Relaxed structures from a DFT study of Cu on Ti's site in TiO2 (P42/mnm)

They can include metastable forms and reference structures, such as a clean host or a free molecule. Learned potentials proposed many of the starting structures, and made any amorphous part.

A periodic cell (CuO52Ti25, charge -2, net moment 1 μB), relaxed in HSE06:
78
Lattice="9.1927 0 -2.9531 0 4.5963 -8.8593 4.5963 9.1927 0" pbc="T T T"
Ti 6.93 6.841 -10.357
Ti 11.504 11.485 -10.373
O 8.272 5.509 -10.274
O 10.084 8.292 -10.327
O 8.295 10.067 -10.336
O 10.077 12.886 -10.327
Ti 4.609 4.608 -8.855
Ti 9.196 4.587 -8.932
O 5.984 6.004 -8.851
O 10.606 6.001 -8.86
O 1.498 6.084 -8.859
O 3.229 7.828 -8.859
O 7.779 7.788 -8.851
Ti 9.196 9.207 -8.868
O 6.005 10.612 -8.857
O 7.784 12.387 -8.857
O 12.372 12.375 -8.863
Cu 4.597 13.784 -8.859
Ti 4.614 9.168 -8.847
O 10.578 10.581 -8.837
O 5.487 3.705 -7.388
O 3.71 5.492 -7.377
O 8.293 5.487 -7.378
Ti 2.284 6.883 -7.401
Ti 6.929 6.896 -7.396
O 5.499 8.306 -7.38
O 10.084 8.287 -7.377
O 3.708 10.086 -7.372
O 8.298 10.07 -7.377
O 12.898 10.093 -7.39
Ti 6.87 11.526 -7.381
Ti 11.504 11.475 -7.4
O 0.921 3.669 -7.317
O 3.21 3.184 -5.896
O 7.774 3.194 -5.919
Ti 4.609 4.587 -5.892
Ti 9.202 4.603 -5.933
O 6.002 6.002 -5.905
O 10.585 5.983 -5.925
O 3.207 7.799 -5.884
O 7.787 7.779 -5.906
Ti 4.585 9.186 -5.878
Ti 9.194 9.199 -5.919
O 6.018 10.588 -5.891
O 10.58 10.597 -5.916
O 12.87 10.112 -4.495
Ti 2.286 2.304 -4.427
Ti 6.931 2.263 -4.444
O 0.892 3.69 -4.423
O 5.493 3.71 -4.435
O 10.083 3.695 -4.439
O 3.707 5.494 -4.434
O 8.292 5.475 -4.432
Ti 2.307 6.892 -4.433
Ti 6.865 6.894 -4.431
Ti 11.504 6.891 -4.42
O 5.499 8.295 -4.433
O 10.08 8.29 -4.435
O 8.304 10.077 -4.424
O 6.007 1.393 -2.954
O 3.213 3.2 -2.971
O 7.786 3.168 -2.956
Ti 9.177 4.61 -2.962
O 6.012 5.993 -2.959
O 10.561 5.953 -2.954
O 12.293 7.697 -2.954
O 3.184 7.779 -2.954
O 7.807 7.777 -2.96
Ti 9.175 9.171 -2.958
O 1.417 1.406 -2.949
Ti 4.595 4.568 -2.941
Ti 4.606 9.197 -2.875
O 3.713 0.894 -1.485
Ti 2.285 2.306 -1.45
O 5.495 3.714 -1.476
O 3.707 5.49 -1.486
Ti 6.854 6.923 -1.468
O 5.519 8.271 -1.537

A periodic cell (CuO52Ti25, charge -3), relaxed in HSE06:
78
Lattice="9.1927 0 -2.9531 0 4.5963 -8.8593 4.5963 9.1927 0" pbc="T T T"
Ti 11.524 11.497 -10.377
Ti 6.942 6.843 -10.345
O 10.084 8.285 -10.328
O 8.31 10.062 -10.343
O 10.088 12.9 -10.323
O 8.224 5.562 -10.164
Ti 4.601 4.613 -8.852
Ti 9.197 4.593 -8.932
O 10.604 6.004 -8.854
O 1.476 6.063 -8.858
O 3.224 7.827 -8.855
Ti 4.615 9.174 -8.851
Ti 9.187 9.216 -8.865
O 6.005 10.613 -8.856
O 7.786 12.389 -8.858
O 12.373 12.385 -8.862
O 5.954 6.027 -8.83
O 7.763 7.823 -8.833
O 10.576 10.591 -8.848
O 5.481 3.713 -7.396
O 3.693 5.486 -7.374
O 8.296 5.502 -7.361
Ti 2.275 6.883 -7.409
Ti 6.921 6.892 -7.388
O 5.492 8.312 -7.381
O 10.091 8.29 -7.377
O 3.71 10.101 -7.374
O 8.311 10.067 -7.376
O 12.893 10.099 -7.409
Ti 6.853 11.529 -7.369
Ti 11.501 11.477 -7.399
O 0.97 3.628 -7.209
O 3.238 3.169 -5.877
O 7.757 3.227 -5.94
Ti 4.602 4.581 -5.89
Ti 9.2 4.604 -5.937
O 6.002 6.002 -5.907
O 10.59 5.991 -5.921
O 3.204 7.798 -5.89
O 7.79 7.787 -5.904
Ti 4.591 9.185 -5.875
Ti 9.196 9.208 -5.921
O 6.036 10.562 -5.872
O 10.555 10.619 -5.935
O 12.824 10.161 -4.603
Ti 2.296 2.31 -4.414
Ti 6.943 2.257 -4.442
O 0.9 3.69 -4.404
O 5.482 3.722 -4.436
O 10.083 3.688 -4.437
O 3.702 5.499 -4.435
O 8.301 5.476 -4.43
Ti 2.303 6.894 -4.428
Ti 6.875 6.898 -4.426
Ti 11.518 6.901 -4.403
O 5.497 8.287 -4.449
O 10.1 8.303 -4.438
O 8.312 10.076 -4.415
O 6.008 1.399 -2.954
O 3.216 3.198 -2.963
O 7.788 3.176 -2.956
Ti 9.178 4.61 -2.96
O 6.03 5.966 -2.978
O 10.57 5.961 -2.956
O 12.316 7.726 -2.954
O 3.189 7.784 -2.958
O 7.839 7.761 -2.982
Ti 9.191 9.173 -2.959
O 1.42 1.404 -2.949
Ti 4.608 4.573 -2.946
Ti 4.602 9.192 -2.877
O 5.571 8.226 -1.647
O 3.705 0.889 -1.489
O 5.483 3.727 -1.469
O 3.71 5.504 -1.484
Ti 6.852 6.94 -1.466
Ti 2.27 2.293 -1.436
Cu 0.001 0 0

A periodic cell (CuO52Ti25, charge -1, net moment 2 μB), relaxed in DD-RSH-CAM:
78
Lattice="9.1927 0 -2.9531 0 4.5963 -8.8593 4.5963 9.1927 0" pbc="T T T"
Ti 11.519 11.507 -10.351
O 8.295 5.496 -10.309
Ti 6.929 6.863 -10.344
O 10.083 8.304 -10.334
O 8.308 10.083 -10.337
O 10.084 12.901 -10.333
Cu 0.002 4.596 -8.859
Ti 4.606 4.6 -8.856
Ti 9.192 4.593 -8.908
O 1.417 6.011 -8.858
O 6.002 6.002 -8.855
O 10.603 6.006 -8.858
O 3.189 7.783 -8.859
O 7.787 7.786 -8.856
Ti 4.597 9.171 -8.854
Ti 9.197 9.214 -8.863
O 6.004 10.604 -8.858
O 10.6 10.601 -8.857
O 7.782 12.383 -8.859
O 12.383 12.38 -8.86
O 0.901 3.695 -7.354
O 5.486 3.708 -7.384
O 3.708 5.484 -7.379
O 8.303 5.491 -7.378
Ti 2.279 6.877 -7.39
Ti 6.912 6.895 -7.389
O 5.487 8.302 -7.384
O 10.086 8.303 -7.382
O 3.71 10.082 -7.382
O 8.305 10.082 -7.382
O 12.897 10.085 -7.388
Ti 6.866 11.514 -7.384
Ti 11.5 11.474 -7.383
O 3.194 3.188 -5.901
O 7.786 3.189 -5.913
Ti 4.606 4.592 -5.899
Ti 9.201 4.606 -5.924
O 6.007 6.004 -5.904
O 10.602 6.004 -5.91
O 3.192 7.785 -5.902
O 7.785 7.785 -5.908
Ti 4.591 9.185 -5.887
Ti 9.191 9.197 -5.913
O 6.007 10.6 -5.899
O 10.599 10.6 -5.911
O 12.893 10.094 -4.457
Ti 2.296 2.313 -4.429
Ti 6.929 2.274 -4.428
O 0.895 3.704 -4.425
O 5.488 3.706 -4.43
O 10.083 3.706 -4.429
O 3.707 5.486 -4.429
O 8.307 5.486 -4.428
Ti 2.303 6.894 -4.429
Ti 6.882 6.895 -4.424
Ti 11.515 6.909 -4.421
O 5.491 8.298 -4.433
O 10.085 8.305 -4.433
O 8.307 10.081 -4.427
O 1.41 1.408 -2.952
O 6.013 1.406 -2.953
O 3.193 3.187 -2.954
O 7.789 3.184 -2.954
Ti 9.197 4.614 -2.957
O 6.008 6.002 -2.955
O 10.604 6.006 -2.953
O 3.19 7.782 -2.954
O 7.791 7.786 -2.957
O 12.377 7.778 -2.954
Ti 9.185 9.187 -2.955
Ti 4.597 4.574 -2.946
Ti 4.604 9.193 -2.901
O 3.709 0.888 -1.479
Ti 2.274 2.282 -1.461
O 5.485 3.706 -1.474
O 3.709 5.485 -1.477
Ti 6.867 6.918 -1.467
O 5.499 8.292 -1.503

A periodic cell (CuO52Ti25, charge -2, net moment 1 μB), relaxed in DD-RSH-CAM:
78
Lattice="9.1927 0 -2.9531 0 4.5963 -8.8593 4.5963 9.1927 0" pbc="T T T"
Ti 6.933 6.838 -10.35
Ti 11.5 11.481 -10.369
O 8.27 5.511 -10.26
O 10.082 8.294 -10.325
O 8.298 10.063 -10.334
O 10.072 12.888 -10.326
Ti 4.605 4.608 -8.855
Ti 9.195 4.587 -8.924
O 10.61 6.005 -8.86
O 1.505 6.091 -8.858
O 3.23 7.827 -8.859
Ti 4.614 9.173 -8.851
Ti 9.193 9.206 -8.866
O 6.005 10.62 -8.857
O 7.777 12.388 -8.857
O 12.367 12.371 -8.864
Cu 4.597 13.784 -8.859
O 5.984 6.007 -8.849
O 7.775 7.787 -8.849
O 10.579 10.583 -8.838
O 5.483 3.707 -7.389
O 3.713 5.489 -7.376
O 8.296 5.484 -7.375
Ti 2.289 6.887 -7.398
Ti 6.924 6.894 -7.395
O 5.496 8.31 -7.382
O 10.08 8.29 -7.377
O 3.71 10.082 -7.374
O 8.301 10.067 -7.377
O 12.902 10.09 -7.393
Ti 6.866 11.53 -7.375
Ti 11.503 11.476 -7.4
O 0.923 3.667 -7.301
O 3.21 3.181 -5.893
O 7.77 3.194 -5.922
Ti 4.609 4.587 -5.892
Ti 9.2 4.601 -5.93
O 6.006 6.004 -5.904
O 10.586 5.985 -5.925
O 3.205 7.797 -5.884
O 7.783 7.776 -5.907
Ti 4.587 9.187 -5.882
Ti 9.194 9.199 -5.919
O 6.022 10.589 -5.889
O 10.58 10.599 -5.919
O 12.868 10.113 -4.511
Ti 2.287 2.304 -4.426
Ti 6.934 2.258 -4.448
O 0.889 3.693 -4.42
O 5.489 3.714 -4.435
O 10.082 3.698 -4.437
O 3.71 5.492 -4.435
O 8.295 5.47 -4.43
Ti 2.306 6.892 -4.432
Ti 6.869 6.895 -4.43
Ti 11.5 6.887 -4.423
O 5.496 8.297 -4.437
O 10.077 8.292 -4.436
O 8.308 10.075 -4.423
O 6.015 1.393 -2.954
O 3.211 3.198 -2.971
O 7.786 3.16 -2.957
Ti 9.177 4.606 -2.957
O 6.017 5.994 -2.961
O 10.56 5.954 -2.955
O 12.286 7.69 -2.955
O 3.18 7.775 -2.954
O 7.807 7.774 -2.963
Ti 9.179 9.172 -2.958
O 1.423 1.41 -2.949
Ti 4.598 4.57 -2.944
Ti 4.606 9.196 -2.884
O 5.521 8.269 -1.553
O 3.718 0.893 -1.485
Ti 2.289 2.309 -1.453
O 5.492 3.719 -1.478
O 3.708 5.487 -1.488
Ti 6.852 6.928 -1.473

A periodic cell (CuO52Ti25, charge -3), relaxed in DD-RSH-CAM:
78
Lattice="9.1927 0 -2.9531 0 4.5963 -8.8593 4.5963 9.1927 0" pbc="T T T"
Ti 11.516 11.491 -10.368
Ti 6.946 6.838 -10.343
O 10.081 8.291 -10.325
O 8.309 10.059 -10.34
O 10.078 12.901 -10.323
O 8.219 5.568 -10.141
Ti 4.599 4.613 -8.852
Ti 9.196 4.595 -8.932
O 10.61 6.012 -8.852
O 1.506 6.092 -8.858
O 3.224 7.829 -8.855
Ti 4.614 9.174 -8.853
Ti 9.182 9.216 -8.863
O 6.004 10.616 -8.855
O 7.781 12.391 -8.858
O 12.366 12.377 -8.862
O 5.957 6.032 -8.829
O 7.759 7.818 -8.829
O 10.576 10.587 -8.846
O 5.478 3.717 -7.397
O 3.7 5.485 -7.371
O 8.296 5.502 -7.36
Ti 2.28 6.888 -7.399
Ti 6.917 6.894 -7.382
O 5.489 8.318 -7.38
O 10.086 8.294 -7.376
O 3.712 10.094 -7.372
O 8.309 10.066 -7.375
O 12.896 10.1 -7.412
Ti 6.849 11.536 -7.369
Ti 11.5 11.479 -7.404
O 0.974 3.623 -7.183
O 3.236 3.167 -5.875
O 7.752 3.222 -5.942
Ti 4.603 4.577 -5.891
Ti 9.196 4.605 -5.939
O 6.004 6.002 -5.906
O 10.591 5.99 -5.924
O 3.203 7.799 -5.887
O 7.789 7.786 -5.904
Ti 4.595 9.184 -5.872
Ti 9.195 9.212 -5.921
O 6.041 10.567 -5.869
O 10.557 10.622 -5.937
O 12.82 10.165 -4.629
O 5.498 8.287 -4.45
Ti 2.297 2.308 -4.409
Ti 6.946 2.25 -4.443
O 0.897 3.69 -4.401
O 5.483 3.723 -4.436
O 10.081 3.695 -4.439
O 3.707 5.495 -4.435
O 8.304 5.471 -4.432
Ti 2.303 6.894 -4.429
Ti 6.878 6.896 -4.431
Ti 11.513 6.897 -4.411
O 10.092 8.304 -4.442
O 8.315 10.072 -4.415
O 6.013 1.397 -2.954
O 3.217 3.202 -2.965
O 7.79 3.172 -2.956
Ti 9.179 4.611 -2.958
O 6.034 5.97 -2.982
O 10.569 5.96 -2.956
O 12.287 7.697 -2.953
O 3.183 7.776 -2.96
O 7.837 7.757 -2.983
Ti 9.193 9.174 -2.959
O 1.427 1.411 -2.949
Ti 4.612 4.572 -2.947
Ti 4.602 9.191 -2.878
O 5.575 8.22 -1.671
O 3.715 0.888 -1.489
O 5.483 3.73 -1.471
O 3.712 5.498 -1.487
Ti 6.848 6.945 -1.468
Ti 2.278 2.298 -1.445
Cu 0.002 0 0
